Monoclinic AlIr2Cu21 from first principles

AlIr2Cu21 was built from AgCu7 (Pmmm) by replacing 66.7% of the Ag by Ir in an ordered pattern, then replacing Ag by Al.

Structure relaxed by r2SCAN in a DFT program. Relaxed separately: the hybrid HSE06, the machine-learned potential PET-OMat-S and the hybrid HSE12.

Computing times, on virtual CPUs of a shared AMD EPYC server
Method | k-points | One run
r2SCAN | 7×5×3 | 2.7 min on 2 CPUs
r2SCAN+rVV10 | 7×5×3 | 1.8 min on 6 CPUs
HSE06 | 7×5×3 | 1.8 min on 16 CPUs
HSE12 | 7×5×3 | 2 min on 16 CPUs
PET-OMat-S | n/a | under 1 s on 1 CPU
One run is the wall time to compute the 24-atom cell from scratch, at fixed geometry with those k-points, plus any analysis of its bands, orbitals and charges, which differs between methods.

HSE06 tends to make a metal's bands too wide and its moments too large, so a GGA is often nearer to measurement. HSE12 tends to make a metal's bands too wide and its moments too large, so a GGA is often nearer to measurement. HSE12 is a refit of the screened hybrid HSE06, with more exact exchange. The density of states is a broadened average over interpolated bands, and can be 20% or more from the value at the Fermi level itself.

The crystal is monoclinic, P2/m (No. 10), with a = 4.427 Å, b = 10.268 Å, c = 6.248 Å, β = 90.3°. Its sites are Cu 2m (0.168, 0, 0.167), 1g (1/2, 0, 1/2), 4o (0.168, 0.2444, 0.168), 2l (1/2, 0.2447, 1/2), 4o (0.668, 0.1223, 0.166), 2k (0, 0.1219, 1/2), 4o (0.671, 0.3676, 0.166), 2k (0, 0.3666, 1/2); Ir 2n (0.176, 1/2, 0.174); Al 1h (1/2, 1/2, 1/2).

At 0 K, PET-OMat-S finds no imaginary vibration in a supercell of 48 atoms.

Formation energy (eV/atom): r2SCAN gives −0.022, HSE06 gives −0.020, PET-OMat-S gives −0.020
Volume per atom (Å³): r2SCAN gives 11.83, HSE06 gives 12.25, PET-OMat-S gives 12.19, HSE12 gives 12.26
Bulk modulus (GPa): PET-OMat-S gives 154
Density of states within 0.4 eV of E_F (states/eV per atom): r2SCAN gives 0.35, HSE06 gives 0.25, HSE12 gives 0.22

It has no band gap in r2SCAN, and the states at the Fermi level are mainly Cu d, Cu s and Ir d. It has none in HSE06 or HSE12 either. The tight-binding model GFN1-xTB has no result, as it failed a test of convergence.